Computed properties of W2TiMoSe8 (Pmm2)

W2TiMoSe8 was modelled from WMoSe4 (Pmma; itself made from MoSe2 by substitution) by replacing 50% of the Mo by Ti in an ordered pattern.

Method
Structure relaxed by r2SCAN+D3(BJ) in the program VASP. Also run on that structure: PBE+rVV10L (VASP). Relaxed separately: PBE+D3(BJ) (GPAW).

Computing times, on virtual CPUs of a shared server
Method | k-points | One run
r2SCAN+D3(BJ) (VASP) | 3×10×6 | not given
r2SCAN+D3(BJ) (GPAW) | 3×10×6 | 6 min on 8 CPUs
PBE+D3(BJ) (GPAW) | 3×10×6 | 2.5 min on 6 CPUs
PBE+rVV10L (VASP) | 3×10×6 | not given
r2SCAN+rVV10 (VASP) | 3×10×6 | not given
One run is the wall time to compute the 12-atom cell from scratch, at fixed geometry with those k-points, plus any analysis of its bands, orbitals and charges, which differs between methods.

The density of states is a broadened average over interpolated bands, and can be 20% or more from the value at the Fermi level itself.

Structure
data_W2TiMoSe8
_symmetry_space_group_name_H-M 'Pmm2'
_symmetry_Int_Tables_number 25
_cell_length_a 3.329
_cell_length_b 12.893
_cell_length_c 5.813
_cell_angle_alpha 90
_cell_angle_beta 90
_cell_angle_gamma 90
loop_
_atom_site_label
_atom_site_fract_x
_atom_site_fract_y
_atom_site_fract_z
Se1 0 0.3692 0.6677
Se2 0.5 0.1274 0.8338
Se3 0.5 0.3753 0.1677
Se4 0 0.1279 0.3343
Ti1 0.5 0.5 0.8145
Mo1 0.5 0 0.1681
W1 0 0 0.6655
W2 0 0.5 0.3446

Properties
Formation energy (eV/atom): r2SCAN+D3(BJ) gives −0.752, PBE+D3(BJ) gives −0.672
Volume per atom (Å³): r2SCAN+D3(BJ) gives 20.79, PBE+D3(BJ) gives 19.99
Density of states within 0.4 eV of E_F (states/eV per atom): r2SCAN+D3(BJ) gives 0.24, PBE+D3(BJ) gives 0.32, PBE+rVV10L gives 0.31

It has no band gap in r2SCAN+D3(BJ), and the states at the Fermi level are mainly W d, Se p and Ti d.